Trigonal CaAgSCl from first principles

CaAgSCl was modelled from CaTlSCl (R3m) by replacing Tl by Ag.

The geometry is from r2SCAN+rVV10 (our DFT code, 500 eV cutoff) under symmetry constraints. Single-point runs followed with the hybrid HSE06 (our DFT code) and the hybrid DD-PBE0 (our DFT code). Values from rVV10 (our DFT code) follow a separate relaxation.

Computing times, on virtual CPUs of a shared AMD EPYC server
Method | k-points | One run
r2SCAN+rVV10 (our DFT code) | 8×8×8 | 50 s on 1 CPU
r2SCAN+rVV10 (VASP) | 8×8×8 | not given
rVV10 (our DFT code) | 8×8×8 | 30 s on 1 CPU
HSE06 (our DFT code) | 5×5×5 | 40 s on 1 CPU
DD-PBE0 (our DFT code) | 5×5×5 | 48 s on 1 CPU
One run is the wall time to compute the 4-atom cell from scratch, at fixed geometry with those k-points, plus any analysis of its bands, orbitals and charges, which differs between methods. One run of DD-PBE0 (our DFT code) leaves out the run for its permittivity.

A machine-learned potential finds that this structure, once disturbed, distorts and gains at least 49 meV per atom. The formation energy's elemental references include the S8 molecule. DD-PBE0 is a dielectric-dependent global hybrid on PBE, whose share of exact exchange is 1/ε∞. By the cell's electronic permittivity in r2SCAN, 1/ε∞ is 23.1%.

Property | r2SCAN+rVV10 | HSE06 | rVV10 | DD-PBE0
Band gap (eV) | 2.10 | 2.82 | 1.52 | 3.38
Formation energy (eV/atom) | −1.614 | n/a | −1.503 | n/a
Volume per atom (Å³) | 23.80 | n/a | 24.37 | n/a
Harmonic-mean electron mass (m_e) | 0.362 | n/a | 0.332 | n/a
Highest TO phonon at Γ (cm⁻¹) | 254 | n/a | 240 | n/a

In r2SCAN+rVV10 the gap is nearly direct; the valence edge is mainly S p and Ag d.

At 0 K, r2SCAN+rVV10 finds no imaginary vibration at the zone centre, though rVV10 finds it unstable against strain.

The crystal is trigonal (R3m). Its primitive cell in POSCAR format:
CaAgSCl
1.0
-4.0685 0 0
2.0342 -3.5234 0
2.0342 1.1745 6.6403
S Cl Ca Ag
1 1 1 1
Direct
0.7872 0.3936 0.1808
0.425 0.2125 0.6376
0.6054 0.8027 0.4081
0.0251 0.0126 0.0377

Ca has 3 Cl at 2.80 and 3 S at 2.79 Å; Ag has 3 S at 2.53 Å.